Relaxed structures: MgHgZn2Se4

In MgHgZn2Se4, one Hg atom in 4 was replaced by Ga or Ag. All runs used one cell of 32 atoms, in which the atoms and the lattice relaxed.

MgHgZn2Se4 (Cm), relaxed in r2SCAN:
{"group": "Cm", "cell": {"a": 15.433, "b": 4.133, "c": 7.128, "beta": 117.47}, "sites": [["Hg", "2a", 0.2444, 0.5, 0.4128], ["Mg", "2a", 0.2499, 0, 0.9183], ["Se", "2a", 0.0522, 0.5, 0.219], ["Se", "2a", 0.0601, 0, 0.725], ["Se", "2a", 0.3193, 0.5, 0.1449], ["Se", "2a", 0.3236, 0, 0.6654], ["Zn", "2a", 0.002, 0.5, 0.8307], ["Zn", "2a", 0.4985, 0.5, 0.3339]]}

Ga substituting for Hg in MgHgZn2Se4 (Cm), 1 in 4, relaxed in r2SCAN:
32
Lattice="-3.3106 -4.1338 6.2985 -3.3106 4.1338 6.2985 -12.0862 -4.1338 -6.383" pbc="T T T"
Se -9.324 -4.065 -2.246
Se -13.555 -4.13 -1.814
Se -5.855 -2.067 -1.764
Zn -14.815 -2.067 -1.164
Zn -14.779 -6.201 -1.127
Mg -11.285 -4.128 -0.589
Se -10.962 -2.067 0.844
Se -11.064 -6.201 0.919
Se -3.252 0.013 0.907
Se -7.645 -4.139 1.323
Se -15.349 -2.067 1.279
Se -7.645 0.005 1.323
Se -15.175 -6.201 1.372
Zn -8.826 -2.067 2.053
Zn -1.113 0.016 2.104
Hg -13.038 -2.067 2.493
Ga -12.928 -6.201 2.597
Hg -5.311 -0.023 2.593
Se -12.635 -4.202 4.053
Se -4.9 -2.067 4.22
Se -4.921 2.067 4.164
Se -16.866 -4.137 4.485
Se -9.201 -2.067 4.518
Zn -10.423 -4.142 5.189
Zn -10.423 0.009 5.189
Mg -14.596 -4.14 5.709
Mg -6.908 -2.067 5.766
Mg -6.864 2.067 5.783
Se -6.562 -0.013 7.205
Zn -12.141 -2.067 8.362
Zn -4.423 -0.016 8.402
Hg -8.622 0.023 8.891

Ga substituting for Hg in MgHgZn2Se4 (Cm), 1 in 4, relaxed in PBEsol:
32
Lattice="-3.2935 -4.115 6.2631 -3.2935 4.115 6.2631 -12.0157 -4.115 -6.343" pbc="T T T"
Zn -13.109 -4.1 -4.249
Se -9.271 -4.053 -2.237
Se -13.493 -4.112 -1.806
Se -5.838 -2.058 -1.755
Zn -14.73 -2.058 -1.154
Zn -14.696 -6.173 -1.117
Mg -11.23 -4.111 -0.584
Se -10.994 -6.173 0.929
Se -10.893 -2.058 0.851
Se -3.227 0.016 0.912
Se -7.593 -4.12 1.323
Se -15.253 -2.058 1.276
Se -7.593 0.005 1.323
Se -15.092 -6.173 1.361
Zn -16.403 -4.13 2.014
Zn -8.764 -2.058 2.048
Hg -12.953 -2.058 2.483
Ga -12.859 -6.173 2.584
Hg -5.271 -0.021 2.578
Se -12.564 -4.177 4.026
Se -4.897 2.058 4.134
Se -4.878 -2.058 4.187
Se -16.787 -4.118 4.457
Se -9.17 -2.058 4.49
Zn -10.367 -4.124 5.166
Zn -10.367 0.009 5.166
Mg -14.524 -4.119 5.679
Mg -6.886 -2.058 5.728
Mg -6.839 2.058 5.753
Se -6.521 -0.016 7.175
Zn -12.064 -2.058 8.321
Hg -8.564 0.021 8.841

Ga substituting for Hg in MgHgZn2Se4 (Cm), 1 in 4, relaxed in HSE06:
32
Lattice="-3.3303 -4.1572 6.3272 -3.3303 4.1572 6.3272 -12.0963 -4.1572 -6.3796" pbc="T T T"
Se -9.353 -4.091 -2.244
Se -13.585 -4.154 -1.786
Se -5.874 -2.079 -1.758
Zn -14.815 -6.236 -1.093
Zn -14.848 -2.079 -1.13
Mg -11.304 -4.153 -0.571
Se -11.087 -6.236 0.931
Se -10.998 -2.079 0.864
Se -3.27 0.012 0.906
Se -15.363 -2.079 1.328
Se -15.206 -6.236 1.422
Se -7.647 -4.16 1.36
Se -7.647 0.003 1.36
Zn -8.845 -2.079 2.081
Zn -1.117 0.01 2.116
Hg -13.043 -2.079 2.543
Ga -12.945 -6.236 2.626
Hg -5.299 -0.016 2.612
Se -12.683 -4.224 4.083
Se -4.934 -2.079 4.222
Se -4.959 2.079 4.179
Se -16.915 -4.16 4.541
Se -9.231 -2.079 4.557
Zn -10.461 -4.163 5.238
Zn -10.461 0.005 5.238
Mg -14.634 -4.161 5.756
Mg -6.93 -2.079 5.792
Mg -6.9 2.079 5.811
Se -6.6 -0.012 7.233
Zn -12.176 -2.079 8.413
Zn -4.447 -0.01 8.443
Hg -8.629 0.016 8.939

Ag substituting for Hg in MgHgZn2Se4 (Cm), 1 in 4, relaxed in r2SCAN:
32
Lattice="-3.3128 -4.0883 6.3007 -3.3128 4.0883 6.3007 -12.1544 -4.0883 -6.4172" pbc="T T T"
Se -9.341 -4.051 -2.206
Se -13.618 -4.095 -1.856
Se -5.891 -2.044 -1.795
Zn -14.887 -6.132 -1.15
Zn -14.854 -2.044 -1.182
Mg -11.34 -4.106 -0.604
Se -11.011 -2.044 0.845
Se -11.041 -6.132 0.877
Se -3.275 -0.003 0.901
Se -15.336 -6.132 1.28
Se -7.644 -4.09 1.326
Se -15.372 -2.044 1.268
Se -7.644 0.002 1.326
Zn -8.869 -2.044 2.041
Zn -1.121 0.035 2.088
Ag -13.071 -6.132 2.54
Hg -13.069 -2.044 2.526
Hg -5.326 0.003 2.564
Se -12.654 -4.126 4.095
Se -4.929 -2.044 4.178
Se -4.919 2.044 4.189
Se -16.93 -4.082 4.445
Se -9.202 -2.044 4.512
Zn -10.466 -4.087 5.177
Zn -10.466 -0.002 5.177
Mg -14.653 -4.071 5.696
Mg -6.92 2.044 5.746
Mg -6.912 -2.044 5.753
Se -6.588 0.003 7.202
Zn -12.212 -2.044 8.319
Zn -4.434 -0.035 8.388
Hg -8.638 -0.003 8.865

Ag substituting for Hg in MgHgZn2Se4 (Cm), 1 in 4, relaxed in PBEsol:
32
Lattice="-3.2934 -4.0633 6.2577 -3.2934 4.0633 6.2577 -12.0968 -4.0633 -6.3804" pbc="T T T"
Se -9.298 -4.01 -2.212
Se -13.564 -4.071 -1.853
Se -5.878 -2.032 -1.793
Zn -14.782 -2.032 -1.175
Zn -14.818 -6.095 -1.148
Mg -11.29 -4.084 -0.61
Se -10.95 -2.032 0.845
Se -10.985 -6.095 0.887
Se -3.249 -0.003 0.905
Se -15.245 -6.095 1.273
Se -7.597 -4.065 1.316
Se -15.284 -2.032 1.259
Se -7.597 0.002 1.315
Zn -8.816 -2.032 2.023
Zn -1.104 0.033 2.077
Ag -13.003 -6.095 2.501
Hg -12.989 -2.032 2.512
Hg -5.291 0.003 2.545
Se -12.591 -4.116 4.046
Se -4.904 -2.032 4.146
Se -4.891 2.032 4.156
Se -16.858 -4.055 4.405
Se -9.174 -2.032 4.472
Zn -10.422 -4.063 5.136
Zn -10.422 0 5.136
Mg -14.584 -4.042 5.647
Mg -6.892 -2.032 5.709
Mg -6.897 2.032 5.701
Se -6.542 0.003 7.163
Zn -12.138 -2.032 8.259
Zn -4.398 -0.033 8.334
Hg -8.584 -0.003 8.803

Ag substituting for Hg in MgHgZn2Se4 (Cm), 1 in 4, relaxed in HSE06:
32
Lattice="-3.3499 -4.0882 6.362 -3.3499 4.0882 6.362 -12.1654 -4.0882 -6.4139" pbc="T T T"
Se -9.377 -4.056 -2.175
Se -13.655 -4.095 -1.817
Se -5.901 -2.044 -1.797
Zn -14.937 -6.132 -1.095
Zn -14.904 -2.044 -1.128
Mg -11.382 -4.115 -0.559
Se -11.091 -6.132 0.923
Se -11.059 -2.044 0.892
Se -3.308 -0.004 0.922
Se -15.411 -2.044 1.343
Se -15.384 -6.132 1.35
Se -7.654 -4.088 1.373
Se -7.654 0 1.373
Zn -8.895 -2.044 2.09
Zn -1.137 0.037 2.109
Ag -13.112 -6.132 2.629
Hg -13.097 -2.044 2.575
Hg -5.325 0.002 2.616
Se -12.727 -4.121 4.187
Se -4.988 -2.044 4.231
Se -4.975 2.044 4.241
Se -17.005 -4.082 4.545
Se -9.255 -2.044 4.577
Zn -10.508 -4.093 5.278
Zn -10.508 0.005 5.278
Mg -14.732 -4.061 5.803
Mg -6.959 -2.044 5.824
Mg -6.968 2.044 5.814
Se -6.658 0.004 7.284
Zn -12.284 -2.044 8.413
Zn -4.486 -0.037 8.471
Hg -8.675 -0.002 8.978
